Relaxed structures: Ge2SiC

One point defect at a time was put into Ge2SiC: Ge vacancy (site 2 of 6); C interstitial. The perfect cell has 24 atoms. Its lattice was held, and the atoms relaxed.

A neutral Ge vacancy (site 2 of 6) in Ge2SiC (Pm), 24-atom cell, relaxed in r2SCAN:
23
Lattice="0 -7.0705 0 -6.2582 -3.5352 0.0221 0.031 3.5352 -8.6547" pbc="T T T"
Ge -6.014 -6.799 -8.408
Ge -6.014 -3.807 -8.408
Ge -3.008 -1.768 -6.695
Ge -3.059 -5.303 -6.603
C -6.086 -7.039 -6.305
C -6.086 -3.567 -6.305
Si -1.691 -3.533 -5.912
Si -1.691 -0.002 -5.912
Ge -5.265 -1.768 -5.562
Ge -5.228 -5.303 -5.511
Si -2.189 -3.533 -3.647
Si -2.189 -0.002 -3.647
C -5.196 -5.303 -3.499
C -5.31 -1.768 -3.445
Ge -0.834 -1.768 -2.905
Si -4.464 -7.108 -2.84
Si -4.464 -3.498 -2.84
Ge -1.014 -5.303 -2.638
C -4.34 -7.096 -0.927
C -4.34 -3.509 -0.927
Ge -0.984 -1.768 -0.558
Ge -3.33 -5.303 -0.477
Ge -3.382 -8.838 -0.337

A neutral Ge vacancy (site 2 of 6) in Ge2SiC (Pm), 24-atom cell, relaxed in PBEsol:
23
Lattice="0 -7.0083 0 -6.2796 -3.5042 0.0186 0.0264 3.5042 -8.6238" pbc="T T T"
Ge -6.047 -6.713 -8.387
Ge -6.047 -3.8 -8.387
Ge -3.016 -1.752 -6.672
Ge -3.073 -5.256 -6.6
C -6.089 -6.98 -6.288
C -6.089 -3.533 -6.288
Si -1.668 -3.508 -5.888
Si -1.668 0.004 -5.888
Ge -5.246 -5.256 -5.495
Ge -5.276 -1.752 -5.537
Si -2.212 -3.551 -3.635
Si -2.212 0.047 -3.635
C -5.234 -5.256 -3.491
C -5.317 -1.752 -3.45
Ge -0.856 -1.752 -2.903
Si -4.497 -7.037 -2.845
Si -4.497 -3.475 -2.845
Ge -0.965 -5.256 -2.511
C -4.372 -7.028 -0.937
C -4.372 -3.485 -0.937
Ge -3.362 -5.256 -0.485
Ge -0.999 -1.752 -0.541
Ge -3.412 -1.752 -0.37

A neutral C interstitial in Ge2SiC (Pm), 24-atom cell, relaxed in r2SCAN:
25
Lattice="0 -7.0705 0 -6.2582 -3.5352 0.0221 0.031 3.5352 -8.6547" pbc="T T T"
Ge -6.145 -3.504 -8.427
Ge -6.079 -7.072 -8.057
Ge -3.139 -5.344 -6.69
Ge -3.069 -1.881 -6.527
C -6.157 -3.527 -6.351
C -6.198 -7.087 -6.128
Si -1.779 -0.028 -6.004
Si -1.777 -3.643 -5.811
Ge -5.282 -5.294 -5.558
Ge -5.281 -1.76 -5.569
Si -2.12 0.037 -3.714
C -5.109 -5.215 -3.557
Si -1.987 -3.529 -3.593
C -5.123 -1.729 -3.598
Si -4.226 -3.443 -3.067
Si -4.393 -7.009 -2.898
Ge -0.731 -5.352 -2.912
Ge -0.745 -1.673 -2.933
C -4.186 -3.124 -1.28
C -4.471 -7.053 -0.978
Ge -1.063 -5.385 -0.594
Ge -1.106 -1.643 -0.606
Ge -3.515 -8.636 -0.416
C -4.521 -4.034 -0.325
Ge -3.458 -5.595 -0.206

A neutral C interstitial in Ge2SiC (Pm), 24-atom cell, relaxed in PBEsol:
25
Lattice="0 -7.0083 0 -6.2796 -3.5042 0.0186 0.0264 3.5042 -8.6238" pbc="T T T"
Ge -6.154 -3.443 -8.403
Ge -6.078 -6.99 -8.001
Ge -3.158 -5.313 -6.697
Ge -3.068 -1.894 -6.485
C -6.158 -3.489 -6.337
C -6.212 -7.024 -6.082
Si -1.758 -0.034 -6.008
Si -1.766 -3.65 -5.767
Ge -5.293 -1.745 -5.554
Ge -5.302 -5.244 -5.544
Si -2.153 0.045 -3.725
C -5.137 -5.162 -3.556
C -5.133 -1.708 -3.593
Si -2.009 -3.516 -3.547
Si -4.266 -3.418 -3.073
Si -4.427 -6.937 -2.909
Ge -0.708 -5.328 -2.892
Ge -0.748 -1.648 -2.924
C -4.25 -3.106 -1.288
C -4.508 -6.974 -1
Ge -1.069 -5.335 -0.58
Ge -1.132 -1.588 -0.593
Ge -3.552 -8.558 -0.453
C -4.528 -4.003 -0.297
Ge -3.459 -5.559 -0.198
